Relaxed structures: AgP2BiSe6

In a sheet of AgP2BiSe6, every Se atom was replaced by S or Te. Each began in the structure of AgP2BiSe6, and the atoms and the in-plane lattice relaxed within its symmetry.

A sheet of AgP2BiS6, relaxed in PBE:
10
Lattice="-6.4582 0 0 3.2291 -5.593 0 0 0 16.4044" pbc="T T F"
S -2.353 -3.611 6.495
S -5.18 -1.75 6.495
S -2.155 -0.233 6.495
P -3.229 -1.864 7.12
Ag 0 -3.729 7.681
Bi 0 0 8.397
P -3.229 -1.864 9.383
S -4.352 -3.474 9.939
S -1.274 -2.032 9.939
S -4.061 -0.087 9.939

A sheet of AgP2BiTe6, relaxed in PBE:
10
Lattice="-7.1925 0 0 3.5963 -6.2289 0 0 0 16.8819" pbc="T T F"
Te -2.671 -4.227 6.578
Te -5.921 -1.803 6.578
Te -2.197 -0.2 6.578
P -3.596 -2.076 7.442
Ag 0 -4.153 7.624
Bi 0 0 8.796
P -3.596 -2.076 9.747
Te -0.777 -6.013 10.303
Te 2 -3.895 10.303
Te -1.223 -2.55 10.303

A sheet of AgP2BiS6, held on the lattice of AgP2BiSe6, relaxed in PBE (doubtful: a control may not isolate what it is meant to, or may not be quite as described):
10
Lattice="-6.7477 0 0 3.3738 -5.8436 0 0 0 16.5754" pbc="T T F"
S -2.506 -3.72 6.655
S -5.342 -1.813 6.655
S -2.273 -0.311 6.655
Ag 0 -3.896 7.046
P -3.374 -1.948 7.272
Bi 0 0 8.596
P -3.374 -1.948 9.527
S -4.305 -3.675 10.117
S -1.413 -1.891 10.117
S -4.404 -0.278 10.117
